Relaxed structures: NS2O

Hydrostatic pressure was applied to NS2O. The atoms and the lattice relaxed at each pressure.

NS2O (P-1), relaxed in r2SCAN+D3(BJ) (doubtful):
{"group": "P-1", "cell": {"a": 4.097, "b": 7.754, "c": 10.265, "alpha": 111.16, "beta": 93.18, "gamma": 101.91}, "sites": [["N", "2i", 0.1473, 0.1764, 0.2206], ["N", "2i", 0.22, 0.8484, 0.3707], ["O", "2i", 0.1941, 0.4007, 0.5715], ["O", "2i", 0.4842, 0.3507, 0.0822], ["S", "2i", 0.0042, 0.2084, 0.786], ["S", "2i", 0.1176, 0.7513, 0.4741], ["S", "2i", 0.2604, 0.3574, 0.1896], ["S", "2i", 0.2715, 0.9767, 0.14]]}

NS2O (P-1), relaxed in rVV10:
{"group": "P-1", "cell": {"a": 4.055, "b": 7.783, "c": 10.296, "alpha": 111.77, "beta": 93.04, "gamma": 101.89}, "sites": [["N", "2i", 0.1491, 0.1754, 0.2208], ["N", "2i", 0.2205, 0.8477, 0.3704], ["O", "2i", 0.2036, 0.4036, 0.5708], ["O", "2i", 0.4873, 0.3548, 0.0814], ["S", "2i", 0.0053, 0.2147, 0.7897], ["S", "2i", 0.1145, 0.7524, 0.4761], ["S", "2i", 0.2587, 0.3592, 0.1908], ["S", "2i", 0.2817, 0.9746, 0.1379]]}

NS2O (P-1), relaxed in HSE06+D3(BJ):
{"group": "P-1", "cell": {"a": 4.106, "b": 7.782, "c": 10.273, "alpha": 110.64, "beta": 93.29, "gamma": 102.28}, "sites": [["N", "2i", 0.1516, 0.1757, 0.2202], ["N", "2i", 0.2179, 0.8491, 0.3715], ["O", "2i", 0.1938, 0.3985, 0.5717], ["O", "2i", 0.4883, 0.3493, 0.0837], ["S", "2i", 0.0043, 0.2052, 0.7844], ["S", "2i", 0.1166, 0.7517, 0.4735], ["S", "2i", 0.2646, 0.3547, 0.1891], ["S", "2i", 0.2742, 0.9778, 0.1421]]}

NS2O (P-1), at 2 GPa, relaxed in r2SCAN+D3(BJ):
{"group": "P-1", "cell": {"a": 3.863, "b": 7.54, "c": 9.95, "alpha": 107.49, "beta": 100.98, "gamma": 101.34}, "sites": [["N", "2i", 0.0788, 0.0373, 0.2226], ["N", "2i", 0.1467, 0.521, 0.3738], ["O", "2i", 0.3666, 0.1649, 0.5684], ["O", "2i", 0.4118, 0.2814, 0.9244], ["S", "2i", 0.0661, 0.1797, 0.8105], ["S", "2i", 0.141, 0.8419, 0.8631], ["S", "2i", 0.2218, 0.4231, 0.2122], ["S", "2i", 0.3575, 0.7254, 0.4809]]}

NS2O (P-1), at 2 GPa, relaxed in rVV10:
{"group": "P-1", "cell": {"a": 3.851, "b": 7.602, "c": 9.95, "alpha": 107.38, "beta": 100.73, "gamma": 101.28}, "sites": [["N", "2i", 0.076, 0.0414, 0.2227], ["N", "2i", 0.1451, 0.5217, 0.3729], ["O", "2i", 0.3587, 0.1628, 0.5673], ["O", "2i", 0.4107, 0.2837, 0.9231], ["S", "2i", 0.0611, 0.1764, 0.8079], ["S", "2i", 0.1533, 0.8403, 0.8652], ["S", "2i", 0.2168, 0.4262, 0.2079], ["S", "2i", 0.3618, 0.7253, 0.4829]]}

NS2O (P-1), at 2 GPa, relaxed in HSE06+D3(BJ):
{"group": "P-1", "cell": {"a": 3.869, "b": 7.525, "c": 9.948, "alpha": 111.94, "beta": 92.91, "gamma": 101.53}, "sites": [["N", "2i", 0.1462, 0.1851, 0.2222], ["N", "2i", 0.2261, 0.8532, 0.3743], ["O", "2i", 0.2009, 0.4017, 0.5689], ["O", "2i", 0.4898, 0.3563, 0.0769], ["S", "2i", 0.0098, 0.2088, 0.787], ["S", "2i", 0.1235, 0.7555, 0.4804], ["S", "2i", 0.2586, 0.368, 0.1894], ["S", "2i", 0.2788, 0.9791, 0.1377]]}

NS2O (P-1), at 4 GPa, relaxed in r2SCAN+D3(BJ):
{"group": "P-1", "cell": {"a": 3.736, "b": 7.423, "c": 9.726, "alpha": 68.35, "beta": 78.99, "gamma": 78.88}, "sites": [["N", "2i", 0.141, 0.0325, 0.7758], ["N", "2i", 0.2296, 0.5197, 0.6242], ["O", "2i", 0.2054, 0.1613, 0.4322], ["O", "2i", 0.4913, 0.7124, 0.929], ["S", "2i", 0.0154, 0.5773, 0.2119], ["S", "2i", 0.1272, 0.727, 0.5157], ["S", "2i", 0.2543, 0.8125, 0.8112], ["S", "2i", 0.2798, 0.1548, 0.8643]]}

NS2O (P-1), at 4 GPa, relaxed in rVV10:
{"group": "P-1", "cell": {"a": 3.728, "b": 7.501, "c": 9.738, "alpha": 107.32, "beta": 100.6, "gamma": 100.78}, "sites": [["N", "2i", 0.0776, 0.0421, 0.2241], ["N", "2i", 0.1411, 0.5213, 0.3735], ["O", "2i", 0.354, 0.1604, 0.5645], ["O", "2i", 0.4099, 0.2878, 0.9237], ["S", "2i", 0.0546, 0.1774, 0.8051], ["S", "2i", 0.1603, 0.8409, 0.8681], ["S", "2i", 0.2155, 0.4281, 0.2049], ["S", "2i", 0.3616, 0.7251, 0.4873]]}

NS2O (P-1), at 4 GPa, relaxed in HSE06+D3(BJ):
{"group": "P-1", "cell": {"a": 3.737, "b": 7.393, "c": 9.707, "alpha": 107.4, "beta": 100.9, "gamma": 101.11}, "sites": [["N", "2i", 0.0813, 0.0342, 0.2239], ["N", "2i", 0.1459, 0.5203, 0.3756], ["O", "2i", 0.363, 0.164, 0.5679], ["O", "2i", 0.417, 0.285, 0.9264], ["S", "2i", 0.0648, 0.1845, 0.8099], ["S", "2i", 0.1453, 0.8439, 0.8645], ["S", "2i", 0.2256, 0.4226, 0.2112], ["S", "2i", 0.3566, 0.7262, 0.4842]]}

NS2O (P-1), at 6 GPa, relaxed in r2SCAN+D3(BJ):
{"group": "P-1", "cell": {"a": 3.645, "b": 7.341, "c": 9.56, "alpha": 68.66, "beta": 79.18, "gamma": 79.12}, "sites": [["N", "2i", 0.1394, 0.0307, 0.7745], ["N", "2i", 0.2317, 0.519, 0.6233], ["O", "2i", 0.2077, 0.159, 0.4329], ["O", "2i", 0.4927, 0.709, 0.9312], ["S", "2i", 0.019, 0.5768, 0.2109], ["S", "2i", 0.1303, 0.7278, 0.513], ["S", "2i", 0.2524, 0.809, 0.8106], ["S", "2i", 0.2816, 0.1534, 0.8655]]}

NS2O (P-1), at 6 GPa, relaxed in rVV10:
{"group": "P-1", "cell": {"a": 3.64, "b": 7.427, "c": 9.584, "alpha": 107.3, "beta": 100.48, "gamma": 100.41}, "sites": [["N", "2i", 0.0783, 0.0428, 0.2252], ["N", "2i", 0.1385, 0.521, 0.3739], ["O", "2i", 0.351, 0.1588, 0.5627], ["O", "2i", 0.4093, 0.2904, 0.9242], ["S", "2i", 0.0499, 0.1779, 0.803], ["S", "2i", 0.1656, 0.8412, 0.8702], ["S", "2i", 0.2147, 0.4295, 0.2027], ["S", "2i", 0.3615, 0.7249, 0.4905]]}

NS2O (P-1), at 6 GPa, relaxed in HSE06+D3(BJ):
{"group": "P-1", "cell": {"a": 3.645, "b": 7.3, "c": 9.535, "alpha": 68.48, "beta": 79.05, "gamma": 79.03}, "sites": [["N", "2i", 0.1391, 0.0299, 0.7747], ["N", "2i", 0.2313, 0.5187, 0.6229], ["O", "2i", 0.2069, 0.1615, 0.432], ["O", "2i", 0.4942, 0.7109, 0.9303], ["S", "2i", 0.0204, 0.5781, 0.2113], ["S", "2i", 0.1312, 0.7274, 0.5135], ["S", "2i", 0.254, 0.8089, 0.8107], ["S", "2i", 0.2807, 0.153, 0.8654]]}

NS2O (P-1), at 8 GPa, relaxed in r2SCAN+D3(BJ):
{"group": "P-1", "cell": {"a": 3.578, "b": 7.272, "c": 9.426, "alpha": 68.9, "beta": 79.44, "gamma": 79.11}, "sites": [["N", "2i", 0.1367, 0.0266, 0.7732], ["N", "2i", 0.2321, 0.5177, 0.6218], ["O", "2i", 0.2091, 0.1569, 0.4322], ["O", "2i", 0.4977, 0.7061, 0.9348], ["S", "2i", 0.0251, 0.5778, 0.2118], ["S", "2i", 0.1333, 0.7292, 0.5114], ["S", "2i", 0.2533, 0.803, 0.8118], ["S", "2i", 0.2812, 0.1507, 0.8655]]}

NS2O (P-1), at 8 GPa, relaxed in rVV10:
{"group": "P-1", "cell": {"a": 3.568, "b": 7.369, "c": 9.462, "alpha": 107.31, "beta": 100.35, "gamma": 100.09}, "sites": [["N", "2i", 0.0783, 0.044, 0.2261], ["N", "2i", 0.1356, 0.5206, 0.3738], ["O", "2i", 0.3488, 0.1577, 0.5609], ["O", "2i", 0.4081, 0.2922, 0.9241], ["S", "2i", 0.0458, 0.1774, 0.8007], ["S", "2i", 0.1705, 0.8412, 0.8722], ["S", "2i", 0.2133, 0.4309, 0.2005], ["S", "2i", 0.3612, 0.7241, 0.4933]]}

NS2O (P-1), at 8 GPa, relaxed in HSE06+D3(BJ):
{"group": "P-1", "cell": {"a": 3.57, "b": 7.229, "c": 9.396, "alpha": 68.78, "beta": 79.16, "gamma": 79.32}, "sites": [["N", "2i", 0.1375, 0.0298, 0.7734], ["N", "2i", 0.2334, 0.5184, 0.6226], ["O", "2i", 0.2088, 0.16, 0.4328], ["O", "2i", 0.4935, 0.7088, 0.9312], ["S", "2i", 0.0227, 0.5771, 0.2096], ["S", "2i", 0.1338, 0.7277, 0.5111], ["S", "2i", 0.251, 0.8073, 0.8093], ["S", "2i", 0.2823, 0.1524, 0.8669]]}
